Computed properties of CoNiAgIn2 (P3m1)

This crystal was derived from PdNiAgIn2 (P3m1; itself made from Ni2In3 by substitution) by replacing Pd by Co.

The geometry is from r2SCAN (our DFT code, 500 eV cutoff) under symmetry constraints. Values from the hybrid HSE06 (our DFT code) and PBEsol (our DFT code) follow a separate relaxation.

Computing times, on virtual CPUs of a shared AMD EPYC server
Method | k-points | One run
r2SCAN (our DFT code) | 9×9×6 | 2 min on 1 CPU
PBEsol (our DFT code) | 9×9×6 | 62 s on 1 CPU
r2SCAN+rVV10 (our DFT code) | 9×9×6 | 1.7 min on 1 CPU
HSE06 (our DFT code) | 7×7×5 | 2.8 min on 6 CPUs
One run is the wall time to compute the 5-atom cell from scratch, at fixed geometry with those k-points, plus any analysis of its bands, orbitals and charges, which differs between methods.

r2SCAN tends to overstate a metal's moments. HSE06 tends to make a metal's bands too wide and its moments too large, so a GGA is often nearer to measurement. The spins were started parallel, and another order may lie lower.

The crystal is trigonal (P3m1). Its primitive cell in JSON:
{"lattice_angstrom": [[4.3718, 0.0, 0.0], [-2.1859, 3.7861, 0.0], [0.0, 0.0, 5.292]], "species": ["Ni", "Co", "Ag", "In", "In"], "fractional": [[0.6667, 0.3333, 0.1074], [0.0, 0.0, 0.858], [0.0, 0.0, 0.358], [0.6667, 0.3333, 0.6138], [0.3333, 0.6667, 0.0628]]}

At 0 K, r2SCAN finds no imaginary vibration at the zone centre. In r2SCAN it is unstable against its elements.

Property | r2SCAN | HSE06 | PBEsol
Formation energy (eV/atom) | 0.067 | −0.074 | 0.061
Spin moment per atom (μB) | 0.36 | 0.38 | 0.06
Volume per atom (Å³) | 17.52 | 17.99 | 16.55
Bulk modulus (GPa) | n/a | 91 | 118

It has no band gap in r2SCAN, and the states at the Fermi level are mainly In p, Co d and Ni d. It has none in HSE06 either. RPA@PBEsol in the program VASP has no result, as its orbitals don't keep the cell's spin state.